MnMg2S3 (I-4m2)

This crystal was derived from MnHg2S3 (I-4m2; itself made from HgS by substitution) by replacing Hg by Mg.

Method
The geometry is from PBEsol (420 eV cutoff) under symmetry constraints. Single-point runs followed with the hybrid HSE06. Values from the machine-learned potential MACE-MPA-0 follow a separate relaxation.

Computing times, on virtual CPUs of a shared Intel Xeon (Granite Rapids) server
Method | k-points | One run
PBEsol | 5×5×5 | 3.3 min on 2 CPUs
r2SCAN+rVV10 | 5×5×5 | 4.2 min on 2 CPUs
HSE06 | 3×3×3 | 4.2 min on 4 CPUs
MACE-MPA-0 | n/a | under 1 s on 1 CPU
One run is the wall time to compute the 12-atom cell from scratch, at fixed geometry with those k-points, plus any analysis of its bands, orbitals and charges, which differs between methods.

The formation energy's elemental references include antiferromagnetic fcc Mn and the S8 molecule. Bulk MnMg2S3 was computed with one antiparallel order, which can lower its symmetry. At its relaxed geometry under PBEsol, the parallel order ends about 245 meV per magnetic atom higher, and no other order was tried.

Structure
The crystal is tetragonal (I-4m2). Its 12-atom cell in extended XYZ format, in Å:
12
Lattice="1.967 -8.355 -1.9669 1.9668 8.355 -1.9671 3.9337 0.0001 3.9335" pbc="T T T"
S 3.934 1.289 1.967
S 5.901 -1.289 0
S 1.967 4.178 0
S 3.934 1.289 -1.967
S 1.967 -1.289 0
S 3.934 -4.177 1.967
Mn 1.967 0 1.967
Mn 1.967 0 -1.967
Mg 3.934 -2.734 0
Mg 3.934 2.735 0
Mg 1.967 5.62 -1.967
Mg 1.967 -5.62 -1.967

Mg has 4 S at 2.44 Å; Mn has 4 S at 2.35 Å.

Properties
Property | PBEsol | HSE06 | MACE-MPA-0
Band gap (eV) | 1.87 | 4.05 | n/a
Formation energy (eV/atom) | −1.119 | n/a | −1.142
Volume per atom (Å³) | 21.55 | n/a | 22.77
Bulk modulus (GPa) | n/a | n/a | 53

In PBEsol the gap is indirect; the valence edge is mainly S p and Mn d; the conduction edge is mainly Mn d.

Stability
At 0 K, MACE-MPA-0 finds no imaginary vibration in a supercell of 24 atoms.